Relaxed structures: Li4CoCuIn2

In Li4CoCuIn2, one Li atom in 16 (next to 1 Co, 3 Cu and 4 Li) was replaced by Ni or Cd. All runs used one cell of 32 atoms, in which the atoms and the lattice relaxed.

Ni substituting for Li (next to 1 Co, 3 Cu and 4 Li) in Li4CoCuIn2 (R3m), 1 in 16, spin-polarized, relaxed in PBEsol:
{"group": "R3m", "cell": {"a": 8.647, "c": 21.362}, "sites": [["Co", "3a", 0, 0, 0.4935], ["Co", "9b", 0.0007, 0.5003, 0.4999], ["Cu", "3a", 0, 0, 0.0015], ["Cu", "9b", 0.0139, 0.5069, 0.0024], ["In", "3a", 0, 0, 0.1292], ["In", "3a", 0, 0, 0.6215], ["In", "9b", 0.1669, 0.3338, 0.9548], ["In", "9b", 0.1677, 0.3353, 0.4607], ["Li", "3a", 0, 0, 0.2523], ["Li", "3a", 0, 0, 0.7497], ["Li", "3a", 0, 0, 0.8749], ["Li", "9b", 0, 0.5, 0.2491], ["Li", "9b", 0.002, 0.501, 0.3748], ["Li", "9b", 0.1677, 0.3355, 0.2084], ["Li", "9b", 0.1684, 0.3368, 0.0827], ["Ni", "3a", 0, 0, 0.3788]]}
